Relaxed structures: Ba3Au4In2

In Ba3Au4In2, a fraction x of the Au atoms was replaced by Ag. Every composition used one cell of 9 atoms with 4 of these sites, and the atoms and the lattice relaxed.

Ba3Au4In2 (C2/m), relaxed in PBEsol (VASP):
{"group": "C2/m", "cell": {"a": 12.112, "b": 4.764, "c": 9.426, "beta": 112.42}, "sites": [["Au", "4i", 0.0902, 0, 0.4218], ["Au", "4i", 0.2232, 0.5, 0.0683], ["Ba", "2a", 0, 0, 0], ["Ba", "4i", 0.1296, 0.5, 0.6951], ["In", "4i", 0.1709, 0.5, 0.339]]}

Ba3AgAu3In2 (Cm), relaxed in PBEsol (VASP):
{"group": "Cm", "cell": {"a": 12.003, "b": 4.832, "c": 9.399, "beta": 111.61}, "sites": [["Ag", "2a", 0.409, 0.5, 0.5746], ["Au", "2a", 0.0904, 0, 0.4233], ["Au", "2a", 0.2233, 0.5, 0.0682], ["Au", "2a", 0.2753, 0, 0.9307], ["Ba", "2a", 0.0002, 0, 0.0051], ["Ba", "2a", 0.134, 0.5, 0.6961], ["Ba", "2a", 0.3678, 0, 0.3019], ["In", "2a", 0.1687, 0.5, 0.3384], ["In", "2a", 0.3313, 0, 0.6619]]}

Ba3Ag2Au2In2 (Cm), relaxed in PBEsol (VASP):
{"group": "Cm", "cell": {"a": 12.076, "b": 4.826, "c": 9.427, "beta": 111.85}, "sites": [["Ag", "2a", 0.224, 0.5, 0.0664], ["Ag", "2a", 0.4088, 0.5, 0.5759], ["Au", "2a", 0.0911, 0, 0.4218], ["Au", "2a", 0.273, 0, 0.9334], ["Ba", "2a", 0.1334, 0.5, 0.6918], ["Ba", "2a", 0.3704, 0, 0.3062], ["Ba", "2a", 0.498, 0.5, 0.0031], ["In", "2a", 0.1694, 0.5, 0.337], ["In", "2a", 0.3319, 0, 0.6645]]}

Ba3Ag3AuIn2 (Cm), relaxed in PBEsol (VASP):
{"group": "Cm", "cell": {"a": 11.935, "b": 4.92, "c": 9.378, "beta": 110.55}, "sites": [["Ag", "2a", 0.0955, 0, 0.4251], ["Ag", "2a", 0.2259, 0.5, 0.0666], ["Ag", "2a", 0.4051, 0.5, 0.575], ["Au", "2a", 0.2727, 0, 0.9341], ["Ba", "2a", 0.1368, 0.5, 0.6944], ["Ba", "2a", 0.3645, 0, 0.3057], ["Ba", "2a", 0.4986, 0.5, 0.9976], ["In", "2a", 0.1652, 0.5, 0.3334], ["In", "2a", 0.3358, 0, 0.668]]}

Ba3Ag4In2 (C2/m), relaxed in PBEsol (VASP):
{"group": "C2/m", "cell": {"a": 12.014, "b": 4.923, "c": 9.424, "beta": 110.84}, "sites": [["Ag", "4i", 0.0958, 0, 0.4237], ["Ag", "4i", 0.227, 0.5, 0.0654], ["Ba", "2a", 0, 0, 0], ["Ba", "4i", 0.135, 0.5, 0.6897], ["In", "4i", 0.1641, 0.5, 0.3311]]}
